Trigonal RbScPo2 from first principles

The starting structure is a calculated one, made by putting other elements into a structure from the Materials Project or the Crystallography Open Database, with its cell estimated from like compounds, by learned potentials and a fit to DFT's volumes.

Our DFT code relaxed the cell in PBEsol, with our DFT code's soft PAW datasets, plane waves to 600 eV, Gaussian smearing of 0.1 eV. That geometry also served for the hybrid HSE06 (our DFT code), PBEsol+SOC (VASP) and TASK (VASP).

Computing times, on virtual CPUs of a shared AMD EPYC server
Method | k-points | One run
PBEsol (our DFT code) | 10×10×10 | 1.8 min on 1 CPU
PBEsol+SOC (VASP) | 10×10×10 | not given
TASK (VASP) | 10×10×10 | not given
r2SCAN (VASP) | 10×10×10 | not given
HSE06 (our DFT code) | 6×6×6 | 3.3 min on 6 CPUs
HISS (our DFT code) | 6×6×6 | 3.1 min on 6 CPUs
One run is the wall time to compute the 4-atom cell from scratch, at fixed geometry with those k-points, plus any analysis of its bands, orbitals and charges, which differs between methods.

Spin-orbit coupling splits the 6p bands of Po by 2 eV or more, so the gaps, masses and densities of states of a method without it are rough. TASK is a meta-GGA for band gaps, whose exchange depends strongly on the kinetic energy density, with LDA correlation.

Property | Method and value
Band gap (eV) | PBEsol gives 0.51, HSE06 gives 1.27, PBEsol+SOC gives 0.00, TASK gives 1.45
Formation energy (eV/atom) | PBEsol gives −0.980
Volume per atom (Å³) | PBEsol gives 35.43
Harmonic-mean electron mass (m_e) | PBEsol gives 0.584, TASK gives 0.782
Harmonic-mean hole mass (m_e) | PBEsol gives 0.19, TASK gives 0.28

In PBEsol the gap is indirect; the valence edge is mainly Po p; the conduction edge is mainly Sc d.

The crystal is trigonal (R-3m). Its primitive cell in JSON:
{"lattice_angstrom": [[4.3692, 0.0, 0.0], [-2.1846, -3.7838, 0.0], [0.0, 2.5225, -8.5734]], "species": ["Sc", "Rb", "Po", "Po"], "fractional": [[0.5, 0.0, 0.5], [0.0, 0.0, 0.0], [0.769, 0.538, 0.3069], [0.231, 0.462, 0.6931]]}

Rb has 6 Po at 3.65 Å; Sc has 6 Po at 3.02 Å.